Relaxed structures: MnPdAl2

Superlattices of MnPdAl2 and MnNiAl2 were built with (100) interfaces. Each has n planes of Pd and then n of Ni, and n was varied. Each stands free: its atoms and lattice relaxed, so the two kinds of layer share one in-plane lattice. The two pure crystals are given unstrained, in the same structure.

MnPdAl2 (P4/mmm), spin-polarized, relaxed in BEEF-vdW (VASP):
{"group": "P4/mmm", "cell": {"a": 2.855, "c": 6.83}, "sites": [["Al", "2h", 0.5, 0.5, 0.2401], ["Mn", "1a", 0, 0, 0], ["Pd", "1b", 0, 0, 0.5]]}

MnPdAl2 (P4/mmm), spin-polarized, relaxed in LAK (VASP) (doubtful):
{"group": "P4/mmm", "cell": {"a": 2.94, "c": 6.82}, "sites": [["Al", "2h", 0.5, 0.5, 0.2517], ["Mn", "1a", 0, 0, 0], ["Pd", "1b", 0, 0, 0.5]]}

Mn2NiPdAl4 (Pmmm), 1 + 1 superlattice, spin-polarized, relaxed in BEEF-vdW (VASP):
{"group": "Pmmm", "cell": {"a": 2.831, "b": 5.668, "c": 6.638}, "sites": [["Al", "4v", 0.5, 0.2407, 0.2505], ["Mn", "1a", 0, 0, 0], ["Mn", "1e", 0, 0.5, 0], ["Ni", "1c", 0, 0, 0.5], ["Pd", "1g", 0, 0.5, 0.5]]}

Mn2NiPdAl4 (Pmmm), 1 + 1 superlattice, spin-polarized, relaxed in LDA (Quantum ESPRESSO):
{"group": "Pmmm", "cell": {"a": 2.808, "b": 5.618, "c": 6.257}, "sites": [["Al", "4v", 0.5, 0.2402, 0.2485], ["Mn", "1a", 0, 0, 0], ["Mn", "1e", 0, 0.5, 0], ["Ni", "1c", 0, 0, 0.5], ["Pd", "1g", 0, 0.5, 0.5]]}

Mn2NiPdAl4 (Pmmm), 1 + 1 superlattice, spin-polarized, relaxed in LAK (VASP) (doubtful):
{"group": "Pmmm", "cell": {"a": 2.904, "b": 5.829, "c": 6.649}, "sites": [["Al", "4v", 0.5, 0.2387, 0.264], ["Mn", "1a", 0, 0, 0], ["Mn", "1e", 0, 0.5, 0], ["Ni", "1c", 0, 0, 0.5], ["Pd", "1g", 0, 0.5, 0.5]]}

Mn2NiPdAl4 (Pmmm), 2 + 2 superlattice, spin-polarized, relaxed in PBEsol (VASP):
{"group": "Pmmm", "cell": {"a": 2.817, "b": 6.404, "c": 11.306}, "sites": [["Al", "2o", 0.5, 0.2657, 0], ["Al", "2p", 0.5, 0.2303, 0.5], ["Al", "4v", 0.5, 0.2526, 0.2426], ["Mn", "2q", 0, 0, 0.1189], ["Mn", "2q", 0, 0, 0.3655], ["Ni", "2r", 0, 0.5, 0.1242], ["Pd", "2r", 0, 0.5, 0.3752]]}

MnNiAl2 (P4/mmm), spin-polarized, relaxed in PBEsol (VASP):
{"group": "P4/mmm", "cell": {"a": 2.78, "c": 6.301}, "sites": [["Al", "2h", 0.5, 0.5, 0.2613], ["Mn", "1a", 0, 0, 0], ["Ni", "1b", 0, 0, 0.5]]}

MnNiAl2 (P4/mmm), spin-polarized, relaxed in LAK (VASP) (doubtful):
{"group": "P4/mmm", "cell": {"a": 2.842, "c": 6.593}, "sites": [["Al", "2h", 0.5, 0.5, 0.2741], ["Mn", "1a", 0, 0, 0], ["Ni", "1b", 0, 0, 0.5]]}
